Trigonal Sb4SeS from first principles

Sb4SeS was built from Bi4SeS (P-3m1; itself made from Bi2Se by substitution) by replacing Bi by Sb.

Structure relaxed by rev-vdW-DF2 in the program Quantum ESPRESSO. Also run on that structure: r2SCAN+rVV10 (VASP).

Computing times, on virtual CPUs of a shared server
Method | k-points | One run
rev-vdW-DF2 (Quantum ESPRESSO) | 8×8×1 | 2.3 min on 6 CPUs
r2SCAN+rVV10 (VASP) | 8×8×1 | not given
One run is the wall time to compute the 12-atom cell from scratch, at fixed geometry with those k-points, plus any analysis of its bands, orbitals and charges, which differs between methods.

The density of states is a broadened average over interpolated bands, and can be 20% or more from the value at the Fermi level itself. The orbitals' densities at the program's own Fermi level add up to more than the rev-vdW-DF2 density of states. Two such values in three are over 10% too low, and some by half. The formation energy's elemental references include the S8 molecule.

The crystal is trigonal, P-3m1 (No. 164), with a = 4.120 Å, c = 22.506 Å. Its sites are S 2c (0, 0, 0.3670); Se 2d (1/3, 2/3, 0.2273); Sb 2d (1/3, 2/3, 0.4639), 2d (2/3, 1/3, 0.3013), 2d (2/3, 1/3, 0.0543), 2c (0, 0, 0.1282).

Property | Method and value
Formation energy (eV/atom) | rev-vdW-DF2 gives −0.115
Volume per atom (Å³) | rev-vdW-DF2 gives 27.57
Density of states within 0.4 eV of E_F (states/eV per atom) | rev-vdW-DF2 gives 0.46, r2SCAN+rVV10 gives 0.42

It has no band gap in rev-vdW-DF2.